Relaxed structures: Xe

In pure Xe, every Xe atom was replaced by Ar or Kr. Each began in the structure of Xe, and the atoms and the lattice relaxed within its symmetry.

Xe (P63/mmc), relaxed in r2SCAN+D4 (VASP):
{"group": "P6_3/mmc", "cell": {"a": 4.445, "c": 7.254}, "sites": [["Xe", "2c", "1/3", "2/3", 0.25]]}

Ar (P63/mmc), relaxed in r2SCAN+D4 (VASP):
{"group": "P6_3/mmc", "cell": {"a": 3.698, "c": 6.05}, "sites": [["Ar", "2c", "1/3", "2/3", 0.25]]}

Kr (P63/mmc), relaxed in HSE06+D3 (VASP):
{"group": "P6_3/mmc", "cell": {"a": 4.309, "c": 7.041}, "sites": [["Kr", "2c", "1/3", "2/3", 0.25]]}

Kr (P63/mmc), relaxed in rVV10 (our DFT code):
{"group": "P6_3/mmc", "cell": {"a": 3.91, "c": 6.385}, "sites": [["Kr", "2c", "1/3", "2/3", 0.25]]}

Kr (P63/mmc), relaxed in r2SCAN+D4 (VASP):
{"group": "P6_3/mmc", "cell": {"a": 4.025, "c": 6.565}, "sites": [["Kr", "2c", "1/3", "2/3", 0.25]]}
